Crystal record: LaYPd2 (Fm-3m)

LaYPd2 was built from LaYAg2 (Fm-3m) by replacing Ag by Pd.

Structure relaxed by r2SCAN in our DFT code. Relaxed separately: PBEsol (our DFT code).

Computing times, on virtual CPUs of a shared Intel Xeon server
Method | k-points | One run
r2SCAN (our DFT code) | 9×9×9 | 26 s on 1 CPU
PBEsol (our DFT code) | 9×9×9 | 26 s on 1 CPU
MS-B86bl (VASP) | 9×9×9 | not given
r2SCAN+SOC (our DFT code) | 9×9×9 | 59 s on 1 CPU
HSE06 (our DFT code) | 7×7×7 | 49 s on 4 CPUs
PBEsol+DMFT (w2dynamics) | 14×14×14 | not given
One run is the wall time to compute the 4-atom cell from scratch, at fixed geometry with those k-points, plus any analysis of its bands, orbitals and charges, which differs between methods. DMFT's k-points and times are for primitive cells, which can have fewer atoms, and one run covers its bands and all the iterations of its loop.

The plasma energy is the unscreened one, from the bands' slopes on the Fermi surface, which was sampled on a fine grid of its own, and not on the k-mesh. It is not the plasmon's energy, which is shifted by transitions between bands. Among metals that have been measured, Drude fits to optical data mostly come within 10% of such values for simple and noble metals. They are up to about 40% lower for transition metals and their compounds, and lower still for strongly correlated ones. The product ρλ of resistivity and mean free path follows from the Fermi surface alone, which was sampled on a fine grid of its own, and not on the k-mesh. It assumes one mean free path λ for all electrons, and gives neither ρ nor λ by itself. The smaller it is, the less resistivity a thin film's or wire's surfaces add. As a guide to real films it is rough: among metals that have been measured, fits to resistivity against thickness match it for some, and are larger for most, at times tenfold.

The crystal is cubic, Fm-3m (No. 225), with a = 7.182 Å. Its sites are Y 4b (0, 0, 1/2); Pd 8c (1/4, 1/4, 1/4); La 4a (0, 0, 0).

At 0 K, PBEsol finds an imaginary vibration in a supercell of 32 atoms, which may only come from too few k-points.

Method | Formation energy (eV/atom) | Volume per atom (Å³) | Drude plasma energy (mean over directions), in eV | Resistivity times mean free path, ρλ (mean over directions), in 10⁻¹⁶ Ω m²
r2SCAN | −0.810 | 23.15 | 5.44 | 10.8
PBEsol | −0.747 | 22.30 | 5.43 | 10.1

It has no band gap in r2SCAN. It has none in HSE06 either. Dynamical mean-field theory (PBEsol+DMFT in w2dynamics; U = 5.1 eV and J = 0.7 eV on Pd d; no 4f states) describes the paramagnet at 600 K. Such results depend on U and J. The paramagnet is a Fermi liquid. It has a mass enhancement of 1.0 and no large unscreened d moment.